Crystal record: FeCuB8 (C2/m)

FeCuB8 was modelled from MnCuB8 (C2/m; itself made from MnB4 by substitution) by replacing Mn by Fe.

Method
We optimised the atoms and lattice with plane-wave PBEsol in GPAW, keeping the symmetry. For comparison we relaxed it with the machine-learned potential SevenNet-l3i5.

Computing times, on virtual CPUs of a shared server
Method | k-points | One run
PBEsol (GPAW) | 11×11×4 | 2.4 min on 6 CPUs
SevenNet-l3i5 | n/a | 1.1 s on 1 CPU
One run is the wall time to compute the 10-atom cell from scratch, at fixed geometry with those k-points, plus any analysis of its bands, orbitals and charges, which differs between methods.

A machine-learned potential finds that this structure, once disturbed, distorts and gains at least 93 meV per atom. The density of states is a broadened average over interpolated bands, and can be 20% or more from the value at the Fermi level itself. The properties listed below are for a state with no moment on Fe.

Structure
data_FeCuB8
_symmetry_space_group_name_H-M 'C2/m'
_symmetry_Int_Tables_number 12
_cell_length_a 6.952
_cell_length_b 3.013
_cell_length_c 7.407
_cell_angle_alpha 90
_cell_angle_beta 95.22
_cell_angle_gamma 90
loop_
_atom_site_label
_atom_site_fract_x
_atom_site_fract_y
_atom_site_fract_z
B1 0.0886 0 0.7419
B2 0.7184 0 0.0603
B3 0.5538 0 0.212
B4 0.2245 0 0.5622
Fe1 0 0 0
Cu1 0 0.5 0.5

Properties
Property | Method and value
Formation energy (eV/atom) | PBEsol gives 0.200, SevenNet-l3i5 gives 0.043
Volume per atom (Å³) | PBEsol gives 7.72, SevenNet-l3i5 gives 7.53
Bulk modulus (GPa) | SevenNet-l3i5 gives 273
Density of states at E_F (states/eV per atom) | PBEsol gives 0.21

It has no band gap in PBEsol, and the states at the Fermi level are mainly Fe d and B p.

Stability
At 0 K, SevenNet-l3i5 finds it unstable, with imaginary vibration in a supercell of 40 atoms (down to 260i cm⁻¹). In PBEsol it is unstable against its elements.